Relaxed structures: Ag6Cu

Films of Ag6Cu with (11-20) faces were cut to different thicknesses. Each has the bulk's composition, and bare surfaces. Indices refer to the conventional cell of the ordered crystal (R-3). On the cubic axes of the simpler crystal in which Cu and Ag aren't told apart, (11-20) is of the type {321}. The in-plane lattice was held at the bulk's, and all atoms relaxed.

The (11-20) surface of Ag6Cu (R-3), 3.7 Å film, relaxed in r2SCAN:
7
Lattice="4.9513 -0.0007 0 -1.6574 6.1704 0 0 0 16.1975" pbc="T T F"
Ag -0.086 5.29 6.626
Ag 4.085 0.559 6.957
Ag 1.556 1.803 7.655
Cu -0.829 3.085 8.099
Ag 1.738 4.366 8.542
Ag -0.791 5.611 9.241
Ag 3.379 0.879 9.572

The (11-20) surface of Ag6Cu (R-3), 3.7 Å film, relaxed in PBEsol:
7
Lattice="4.896 0 0 -1.6381 6.1023 0 0 0 16.1975" pbc="T T F"
Ag -0.079 5.231 6.634
Ag 4.041 0.541 6.98
Ag 1.543 1.78 7.662
Cu -0.819 3.051 8.099
Ag 1.715 4.322 8.536
Ag -0.783 5.561 9.218
Ag 3.337 0.872 9.564

The (11-20) surface of Ag6Cu (R-3), 3.7 Å film, relaxed in r2SCAN+rVV10:
7
Lattice="4.9194 -0.0005 0 -1.6465 6.1309 0 0 0 16.1975" pbc="T T F"
Ag -0.085 5.237 6.63
Ag 4.056 0.542 6.962
Ag 1.546 1.793 7.643
Cu -0.823 3.065 8.099
Ag 1.727 4.337 8.554
Ag -0.783 5.588 9.236
Ag 3.358 0.894 9.567

The (11-20) surface of Ag6Cu (R-3), 7.5 Å film, relaxed in r2SCAN:
14
Lattice="4.9513 -0.0007 0 -1.6574 6.1704 0 0 0 19.9377" pbc="T T F"
Ag -0.153 5.14 6.633
Ag 4.052 0.506 7.036
Ag 1.589 1.763 7.482
Cu 4.129 3.014 8.173
Ag 1.703 4.318 8.507
Ag -0.828 5.688 9.194
Ag 3.306 0.881 9.709
Ag 0.816 2.204 10.229
Ag 3.294 3.567 10.743
Ag 0.762 4.937 11.43
Cu -0.006 0.071 11.765
Ag 2.533 1.322 12.456
Ag 0.071 2.579 12.901
Ag 2.618 4.115 13.305

The (11-20) surface of Ag6Cu (R-3), 7.5 Å film, relaxed in PBEsol:
14
Lattice="4.896 0 0 -1.6381 6.1023 0 0 0 19.9377" pbc="T T F"
Ag -0.131 5.103 6.658
Ag 4.013 0.492 7.067
Ag 1.577 1.748 7.515
Cu 4.081 2.989 8.189
Ag 1.676 4.279 8.541
Ag -0.821 5.63 9.196
Ag 3.268 0.872 9.708
Ag 0.809 2.179 10.229
Ag 3.259 3.524 10.742
Ag 0.763 4.875 11.397
Cu -0.005 0.062 11.749
Ag 2.5 1.304 12.423
Ag 0.064 2.559 12.871
Ag 2.57 4.051 13.28

The (11-20) surface of Ag6Cu (R-3), 7.5 Å film, relaxed in r2SCAN+rVV10:
14
Lattice="4.9194 -0.0005 0 -1.6465 6.1309 0 0 0 19.9377" pbc="T T F"
Ag -0.153 5.097 6.639
Ag 4.021 0.495 7.043
Ag 1.575 1.755 7.49
Cu 4.094 2.993 8.182
Ag 1.686 4.293 8.524
Ag -0.824 5.653 9.192
Ag 3.284 0.875 9.708
Ag 0.812 2.19 10.23
Ag 3.273 3.542 10.745
Ag 0.764 4.903 11.413
Cu 0.002 0.072 11.756
Ag 2.521 1.31 12.448
Ag 0.075 2.57 12.894
Ag 2.603 4.099 13.299

The (11-20) surface of Ag6Cu (R-3), 11.2 Å film, relaxed in r2SCAN+rVV10:
21
Lattice="4.9194 -0.0005 0 -1.6465 6.1309 0 0 0 23.6779" pbc="T T F"
Ag -0.137 5.139 6.623
Ag 4.031 0.494 7.021
Ag 1.583 1.751 7.492
Cu -0.807 3.015 8.178
Ag 1.697 4.29 8.499
Ag -0.83 5.655 9.198
Ag 3.301 0.886 9.693
Ag 0.804 2.181 10.227
Ag 3.273 3.539 10.77
Ag 0.835 4.845 11.308
Cu 0 0 11.839
Ag 2.438 1.286 12.37
Ag 0 2.591 12.908
Ag 2.469 3.949 13.451
Ag -0.028 5.245 13.985
Ag 4.103 0.475 14.48
Ag 1.576 1.841 15.179
Cu 4.08 3.115 15.5
Ag 1.69 4.379 16.186
Ag -0.758 5.636 16.657
Ag 3.409 0.992 17.055
